Relaxed structures: Zn2SiO4

In Zn2SiO4, one Zn atom in 12 was replaced by B or In. All runs used one cell of 42 atoms, in which the atoms and the lattice relaxed.

Zn2SiO4 (I-42d), relaxed in r2SCAN+D4:
{"group": "I-42d", "cell": {"a": 6.994, "c": 6.424}, "sites": [["O", "16e", 0.0145, 0.6935, 0.3919], ["Si", "4a", 0, 0, 0], ["Zn", "8d", 0.1566, 0.25, 0.625]]}

B substituting for Zn in Zn2SiO4 (I-42d), 1 in 12, relaxed in r2SCAN:
{"group": "C2", "cell": {"a": 20.229, "b": 6.966, "c": 6.875, "beta": 107.6}, "sites": [["B", "2b", 0, 0.6954, 0.5], ["O", "4c", 0.0063, 0.8229, 0.685], ["O", "4c", 0.0082, 0.2166, 0.7646], ["O", "4c", 0.0618, 0.5679, 0.5206], ["O", "4c", 0.0704, 0.558, 0.1348], ["O", "4c", 0.0818, 0.0031, 0.1403], ["O", "4c", 0.09, 0.0582, 0.5379], ["O", "4c", 0.1591, 0.3544, 0.4216], ["O", "4c", 0.16, 0.3523, 0.9264], ["O", "4c", 0.1616, 0.7353, 0.8958], ["O", "4c", 0.1687, 0.7393, 0.4357], ["O", "4c", 0.2404, 0.0313, 0.1872], ["O", "4c", 0.247, 0.0589, 0.7972], ["Si", "4c", 0.0398, 0.0257, 0.308], ["Si", "4c", 0.1165, 0.5578, 0.3741], ["Si", "4c", 0.2097, 0.5439, 0.9607], ["Zn", "2a", 0, 0.3628, 0], ["Zn", "4c", 0.0782, 0.7782, 0.9669], ["Zn", "4c", 0.0859, 0.3036, 0.6735], ["Zn", "4c", 0.1594, 0.1952, 0.1697], ["Zn", "4c", 0.1686, 0.8945, 0.6718], ["Zn", "4c", 0.2479, 0.2987, 0.6459]]}

B substituting for Zn in Zn2SiO4 (I-42d), 1 in 12, relaxed in PBEsol:
{"group": "C2", "cell": {"a": 20.193, "b": 6.966, "c": 6.887, "beta": 107.7}, "sites": [["B", "2b", 0, 0.6943, 0.5], ["O", "4c", 0.0064, 0.8212, 0.6851], ["O", "4c", 0.0085, 0.2175, 0.7654], ["O", "4c", 0.062, 0.5666, 0.521], ["O", "4c", 0.0703, 0.5573, 0.1332], ["O", "4c", 0.0819, 0.0032, 0.1395], ["O", "4c", 0.09, 0.0587, 0.5394], ["O", "4c", 0.1598, 0.3528, 0.4208], ["O", "4c", 0.16, 0.3513, 0.9259], ["O", "4c", 0.1615, 0.737, 0.8959], ["O", "4c", 0.1691, 0.7407, 0.4359], ["O", "4c", 0.2402, 0.0323, 0.1885], ["O", "4c", 0.2469, 0.0591, 0.7959], ["Si", "4c", 0.0397, 0.0255, 0.3081], ["Si", "4c", 0.1168, 0.5574, 0.3737], ["Si", "4c", 0.2098, 0.5443, 0.9606], ["Zn", "2a", 0, 0.3615, 0], ["Zn", "4c", 0.078, 0.7781, 0.9675], ["Zn", "4c", 0.0858, 0.3045, 0.673], ["Zn", "4c", 0.1591, 0.1963, 0.1687], ["Zn", "4c", 0.1686, 0.8941, 0.6717], ["Zn", "4c", 0.2479, 0.2991, 0.6471]]}

B substituting for Zn in Zn2SiO4 (I-42d), 1 in 12, relaxed in r2SCAN+D4:
{"group": "C2", "cell": {"a": 20.179, "b": 6.951, "c": 6.85, "beta": 107.56}, "sites": [["B", "2b", 0, 0.6953, 0.5], ["O", "4c", 0.0062, 0.8228, 0.6854], ["O", "4c", 0.008, 0.2174, 0.7635], ["O", "4c", 0.0619, 0.568, 0.5211], ["O", "4c", 0.0703, 0.5576, 0.1342], ["O", "4c", 0.0816, 0.0037, 0.1391], ["O", "4c", 0.0901, 0.0575, 0.5385], ["O", "4c", 0.159, 0.354, 0.4221], ["O", "4c", 0.1601, 0.3518, 0.9258], ["O", "4c", 0.1617, 0.7356, 0.8965], ["O", "4c", 0.1686, 0.7397, 0.4349], ["O", "4c", 0.2404, 0.0318, 0.1877], ["O", "4c", 0.2472, 0.0583, 0.7965], ["Si", "4c", 0.0398, 0.0259, 0.308], ["Si", "4c", 0.1164, 0.5578, 0.3739], ["Si", "4c", 0.2097, 0.5438, 0.9608], ["Zn", "2a", 0, 0.3623, 0], ["Zn", "4c", 0.078, 0.7782, 0.9665], ["Zn", "4c", 0.0859, 0.3039, 0.6727], ["Zn", "4c", 0.1593, 0.1954, 0.1696], ["Zn", "4c", 0.1687, 0.8943, 0.6719], ["Zn", "4c", 0.2479, 0.2987, 0.6458]]}

In substituting for Zn in Zn2SiO4 (I-42d), 1 in 12, relaxed in r2SCAN:
{"group": "C2", "cell": {"a": 20.589, "b": 7.079, "c": 7.089, "beta": 109.65}, "sites": [["In", "2b", 0, 0.298, 0.5], ["O", "4c", 0.0049, 0.7609, 0.236], ["O", "4c", 0.0056, 0.1417, 0.249], ["O", "4c", 0.0793, 0.4422, 0.0194], ["O", "4c", 0.0824, 0.4873, 0.6419], ["O", "4c", 0.0872, 0.9486, 0.6449], ["O", "4c", 0.0929, 0.967, 0.0337], ["O", "4c", 0.1601, 0.267, 0.4263], ["O", "4c", 0.1609, 0.6508, 0.3934], ["O", "4c", 0.1735, 0.2677, 0.907], ["O", "4c", 0.1762, 0.6515, 0.9462], ["O", "4c", 0.2439, 0.9418, 0.6841], ["O", "4c", 0.2456, 0.976, 0.3051], ["Si", "4c", 0.0431, 0.9508, 0.8002], ["Si", "4c", 0.1285, 0.4628, 0.8806], ["Si", "4c", 0.2076, 0.4588, 0.4577], ["Zn", "2a", 0, 0.6055, 0], ["Zn", "4c", 0.0838, 0.718, 0.4845], ["Zn", "4c", 0.0866, 0.2046, 0.1703], ["Zn", "4c", 0.1676, 0.1155, 0.6684], ["Zn", "4c", 0.1702, 0.8009, 0.1719], ["Zn", "4c", 0.2492, 0.2094, 0.1583]]}

In substituting for Zn in Zn2SiO4 (I-42d), 1 in 12, relaxed in PBEsol:
{"group": "C2", "cell": {"a": 20.546, "b": 7.083, "c": 7.098, "beta": 109.74}, "sites": [["In", "2b", 0, 0.2953, 0.5], ["O", "4c", 0.005, 0.7597, 0.2361], ["O", "4c", 0.0059, 0.1431, 0.2486], ["O", "4c", 0.0791, 0.4421, 0.0203], ["O", "4c", 0.0818, 0.4866, 0.6399], ["O", "4c", 0.0871, 0.9493, 0.6431], ["O", "4c", 0.0932, 0.9672, 0.035], ["O", "4c", 0.1599, 0.266, 0.4264], ["O", "4c", 0.1607, 0.6522, 0.3934], ["O", "4c", 0.1736, 0.2665, 0.9068], ["O", "4c", 0.176, 0.653, 0.945], ["O", "4c", 0.2439, 0.9421, 0.6854], ["O", "4c", 0.2454, 0.9761, 0.3037], ["Si", "4c", 0.0431, 0.9508, 0.8003], ["Si", "4c", 0.1283, 0.4626, 0.88], ["Si", "4c", 0.2075, 0.459, 0.4578], ["Zn", "2a", 0, 0.6062, 0], ["Zn", "4c", 0.0837, 0.7181, 0.4852], ["Zn", "4c", 0.0869, 0.2046, 0.1696], ["Zn", "4c", 0.1677, 0.1161, 0.6683], ["Zn", "4c", 0.1703, 0.7997, 0.1718], ["Zn", "4c", 0.2491, 0.2094, 0.1589]]}

In substituting for Zn in Zn2SiO4 (I-42d), 1 in 12, relaxed in r2SCAN+D4:
{"group": "C2", "cell": {"a": 20.532, "b": 7.059, "c": 7.071, "beta": 109.63}, "sites": [["In", "2b", 0, 0.2978, 0.5], ["O", "4c", 0.0048, 0.7606, 0.2364], ["O", "4c", 0.0054, 0.1424, 0.2478], ["O", "4c", 0.0795, 0.4429, 0.0202], ["O", "4c", 0.0825, 0.487, 0.6417], ["O", "4c", 0.0871, 0.9493, 0.6443], ["O", "4c", 0.093, 0.9663, 0.0342], ["O", "4c", 0.16, 0.2663, 0.4259], ["O", "4c", 0.1609, 0.6512, 0.3939], ["O", "4c", 0.1734, 0.2671, 0.9075], ["O", "4c", 0.1763, 0.6519, 0.9459], ["O", "4c", 0.244, 0.9422, 0.6845], ["O", "4c", 0.2458, 0.9753, 0.3048], ["Si", "4c", 0.0431, 0.9508, 0.8004], ["Si", "4c", 0.1285, 0.4629, 0.8807], ["Si", "4c", 0.2075, 0.4587, 0.4577], ["Zn", "2a", 0, 0.6058, 0], ["Zn", "4c", 0.0838, 0.7183, 0.4847], ["Zn", "4c", 0.0866, 0.2045, 0.1698], ["Zn", "4c", 0.1677, 0.1158, 0.6686], ["Zn", "4c", 0.1704, 0.8004, 0.1721], ["Zn", "4c", 0.249, 0.2092, 0.1587]]}
